Relaxed structures: SiO2

Films of SiO2 with (110) faces were cut to different thicknesses. Each has the bulk's composition, and bare surfaces. The in-plane lattice was held at the bulk's, and all atoms relaxed.

The (110) surface of SiO2 (I-42d), 5.3 Å film, relaxed in r2SCAN (VASP):
9
Lattice="5.0729 -0.0109 0 -0.2033 5.0688 0 0 0 17.6526" pbc="T T F"
O 3.947 0.289 7.804
O 1.036 2.453 7.836
O 3.634 2.769 7.924
Si 4.768 1.664 8.251
Si 2.307 2.652 8.826
Si 3.388 0.231 9.402
O 2.24 1.322 9.728
O 4.731 1.102 9.848
O 2.458 3.929 9.816

The (110) surface of SiO2 (I-42d), 7.1 Å film, relaxed in r2SCAN (VASP):
12
Lattice="5.0729 -0.0109 0 -0.2033 5.0688 0 0 0 19.4223" pbc="T T F"
O 4.724 0.78 6.65
Si -0.053 2.093 7.364
O 1.372 2.791 7.589
O 3.954 2.922 8.228
Si 2.45 2.734 8.793
O 2.262 1.319 9.525
O 2.161 3.854 9.898
Si 2.552 0.2 10.63
O 4.056 0.388 11.194
O 1.474 0.257 11.833
Si -0.155 4.627 12.059
O 4.622 3.314 12.772

The (110) surface of SiO2 (I-42d), 8.8 Å film, relaxed in r2SCAN (VASP):
15
Lattice="5.0729 -0.0109 0 -0.2033 5.0688 0 0 0 21.192" pbc="T T F"
O 4.65 0.763 6.554
Si 4.942 2.028 7.332
O 1.29 2.724 7.62
O 3.873 2.834 8.226
Si 2.383 2.583 8.801
O 2.232 1.1 9.41
O 2.112 3.629 9.995
Si 2.485 0.045 10.596
O 3.961 0.27 11.197
O 1.42 0.257 11.782
Si 5.016 0.039 12.391
O 4.619 3.609 12.966
O 4.835 1.125 13.572
Si 0.392 2.582 13.86
O 1.645 2.922 14.638

The (110) surface of SiO2 (I-42d), 10.6 Å film, relaxed in r2SCAN (VASP):
18
Lattice="5.0729 -0.0109 0 -0.2033 5.0688 0 0 0 22.9617" pbc="T T F"
O 4.715 0.811 6.557
Si -0.075 2.086 7.339
O 1.343 2.776 7.628
O 3.926 2.876 8.235
Si 2.435 2.635 8.809
O 2.278 1.156 9.428
O 2.164 3.685 9.999
Si 2.57 0.095 10.599
O 4.079 0.301 11.134
O 1.542 0.306 11.827
Si 0.033 0.101 12.363
O 4.701 3.68 12.963
O 4.814 1.151 13.534
Si -0.101 2.641 14.153
O 1.39 2.882 14.727
O 3.88 2.771 15.334
Si 2.461 2.081 15.623
O 2.179 0.817 16.405

The (110) surface of SiO2 (I-42d), 10.6 Å film, relaxed in PBEsol (Quantum ESPRESSO):
18
Lattice="5.0849 -0.0091 0 -0.202 5.0809 0 0 0 22.9617" pbc="T T F"
O 4.714 0.838 6.535
Si -0.072 2.099 7.342
O 1.359 2.797 7.618
O 3.949 2.901 8.259
Si 2.445 2.633 8.814
O 2.274 1.134 9.405
O 2.163 3.67 10.025
Si 2.573 0.087 10.599
O 4.092 0.311 11.124
O 1.549 0.315 11.838
Si 0.031 0.092 12.362
O 4.706 3.665 12.937
O 4.817 1.13 13.557
Si -0.098 2.637 14.148
O 1.406 2.905 14.703
O 3.901 2.792 15.344
Si 2.471 2.095 15.62
O 2.171 0.842 16.427
